Relaxed structures: ZnTe

One point defect at a time was put into ZnTe: Zn-on-Te antisite; H interstitial. The perfect cell has 36 atoms. Its lattice was held, and the atoms relaxed.

A neutral Zn-on-Te antisite in ZnTe (P63mc), 36-atom cell, spin-polarized, relaxed in PBEsol (VASP):
{"group": "R3m", "cell": {"a": 12.847, "c": 21.148}, "sites": [["Te", "3a", 0, 0, 0.3189], ["Te", "3a", 0, 0, 0.6523], ["Te", "9b", 0.1104, 0.2208, 0.8205], ["Te", "9b", 0.1111, 0.2221, 0.1525], ["Te", "9b", 0.1111, 0.2221, 0.486], ["Te", "18c", 0.0026, 0.336, 0.6529], ["Zn", "3a", 0, 0, 0.1095], ["Zn", "3a", 0, 0, 0.4435], ["Zn", "3a", 0, 0, 0.7764], ["Zn", "3a", 0, 0, 0.9897], ["Zn", "9b", 0.1065, 0.2131, 0.9454], ["Zn", "9b", 0.1103, 0.5552, 0.944], ["Zn", "9b", 0.1108, 0.5554, 0.2773], ["Zn", "18c", 0.0001, 0.3327, 0.7775]]}

A neutral H interstitial in ZnTe (P63mc), 36-atom cell, relaxed in PBEsol (VASP):
37
Lattice="7.0492 6.4235 3.7086 -7.0492 0 7.4173 7.0492 -6.4235 3.7086" pbc="T T T"
Te -0.914 0.032 2.532
Te 2.701 -0.02 4.753
Te -4.48 -0.071 4.93
Te 2.62 -4.219 4.987
Zn 6.922 -4.233 4.982
Zn 0.11 0.037 4.998
Zn 7.047 0.045 5.032
Te 2.636 4.313 4.995
Zn 6.991 4.328 4.959
Te 9.532 -4.107 5.056
Zn 3.478 2.054 6.111
Te -0.909 -2.069 6.231
Te 6.082 -2.079 6.221
Zn 10.57 -2.036 6.245
Te -0.799 2.208 6.178
Te 6.125 2.191 6.222
Zn 10.559 2.179 6.228
Zn 3.415 -2.008 6.271
Zn -3.283 1.532 6.606
H -2.613 0.149 7.46
Te -4.48 -2.187 8.61
Te 2.667 2.057 8.612
Zn 0.105 -2.098 8.672
Zn 7.054 -2.046 8.652
Zn 0.052 2.13 8.655
Zn 7.03 2.217 8.698
Te 2.701 -2.331 8.755
Zn -3.252 0.064 9.06
Te -0.914 -4.231 9.899
Zn 3.482 -0.108 9.865
Te -0.802 0.018 9.947
Te 6.126 0.058 9.914
Zn 10.558 0.052 9.904
Zn 3.492 4.2 9.851
Te -0.907 4.275 9.892
Zn 6.992 0.025 12.394
Te 2.632 0.058 12.373
